Relaxed structures: SrHfMo2P6

Biaxial strain was applied to SrHfMo2P6 in the (001) plane. Positive strain is tensile. Indices refer to the conventional cell of the ordered crystal (Pma2). The atoms and the rest of the lattice relaxed, so that the only stress is the imposed one.

SrHfMo2P6 (Pma2), +0.5% biaxial strain in the (001) plane, relaxed in PBEsol (GPAW):
{"group": "Pma2", "cell": {"a": 5.761, "b": 5.124, "c": 11.786}, "sites": [["Hf", "2c", 0.25, 0.754, 0.3072], ["Mo", "2a", 0, 0, 0.9359], ["Mo", "2b", 0, 0.5, 0.091], ["P", "2a", 0, 0, 0.4701], ["P", "2b", 0, 0.5, 0.466], ["P", "2c", 0.25, 0.2368, 0.2221], ["P", "2c", 0.25, 0.3908, 0.9335], ["P", "2c", 0.25, 0.7292, 0.8102], ["P", "2c", 0.25, 0.8853, 0.0901], ["Sr", "2c", 0.25, 0.2421, 0.6738]]}

SrHfMo2P6 (Pma2), +1% biaxial strain in the (001) plane, relaxed in PBEsol (GPAW):
{"group": "Pma2", "cell": {"a": 5.79, "b": 5.15, "c": 11.752}, "sites": [["Hf", "2c", 0.25, 0.7546, 0.3074], ["Mo", "2a", 0, 0, 0.9354], ["Mo", "2b", 0, 0.5, 0.0917], ["P", "2a", 0, 0, 0.47], ["P", "2b", 0, 0.5, 0.4658], ["P", "2c", 0.25, 0.236, 0.2216], ["P", "2c", 0.25, 0.3895, 0.934], ["P", "2c", 0.25, 0.7286, 0.8107], ["P", "2c", 0.25, 0.8841, 0.0896], ["Sr", "2c", 0.25, 0.2424, 0.6738]]}

SrHfMo2P6 (Pma2), +1.5% biaxial strain in the (001) plane, relaxed in PBEsol (GPAW):
{"group": "Pma2", "cell": {"a": 5.819, "b": 5.175, "c": 11.719}, "sites": [["Hf", "2c", 0.25, 0.7554, 0.3076], ["Mo", "2a", 0, 0, 0.9349], ["Mo", "2b", 0, 0.5, 0.0923], ["P", "2a", 0, 0, 0.4699], ["P", "2b", 0, 0.5, 0.4655], ["P", "2c", 0.25, 0.2352, 0.221], ["P", "2c", 0.25, 0.3883, 0.9345], ["P", "2c", 0.25, 0.7281, 0.8112], ["P", "2c", 0.25, 0.8829, 0.0892], ["Sr", "2c", 0.25, 0.2429, 0.6738]]}

SrHfMo2P6 (Pma2), +1.5% biaxial strain in the (001) plane, other dimensions held, relaxed in PBEsol (GPAW):
{"group": "Pma2", "cell": {"a": 5.819, "b": 5.175, "c": 11.82}, "sites": [["Hf", "2c", 0.25, 0.7554, 0.3071], ["Mo", "2a", 0, 0, 0.936], ["Mo", "2b", 0, 0.5, 0.0921], ["P", "2a", 0, 0, 0.469], ["P", "2b", 0, 0.5, 0.4645], ["P", "2c", 0.25, 0.2354, 0.2204], ["P", "2c", 0.25, 0.3884, 0.9352], ["P", "2c", 0.25, 0.7281, 0.8127], ["P", "2c", 0.25, 0.8828, 0.0894], ["Sr", "2c", 0.25, 0.243, 0.6737]]}
